Relaxed structures: MoSiC2

In MoSiC2, one Mo atom in 8 was replaced by P or Sb. All runs used one cell of 32 atoms, in which the atoms and the lattice relaxed.

P substituting for Mo in MoSiC2 (P-4m2), 1 in 8, relaxed in PBE (VASP):
{"group": "I-42m", "cell": {"a": 8.869, "c": 9.456}, "sites": [["C", "8i", 0.115, 0.115, 0.3805], ["C", "8i", 0.1232, 0.1232, 0.8583], ["C", "16j", 0.1224, 0.3674, 0.1389], ["Mo", "2a", 0, 0, 0], ["Mo", "4c", 0, 0.5, 0], ["Mo", "8i", 0.2451, 0.2451, 0.9984], ["P", "2b", 0, 0, 0.5], ["Si", "16j", 0.0005, 0.2481, 0.7419]]}

Sb substituting for Mo in MoSiC2 (P-4m2), 1 in 8, relaxed in PBE (VASP):
{"group": "I-42m", "cell": {"a": 8.886, "c": 9.722}, "sites": [["C", "8i", 0.1222, 0.1222, 0.8549], ["C", "8i", 0.1382, 0.1382, 0.3626], ["C", "16j", 0.1234, 0.3759, 0.1369], ["Mo", "2a", 0, 0, 0], ["Mo", "4c", 0, 0.5, 0], ["Mo", "8i", 0.238, 0.238, 0.0044], ["Sb", "2b", 0, 0, 0.5], ["Si", "16j", 0.0018, 0.2508, 0.2506]]}
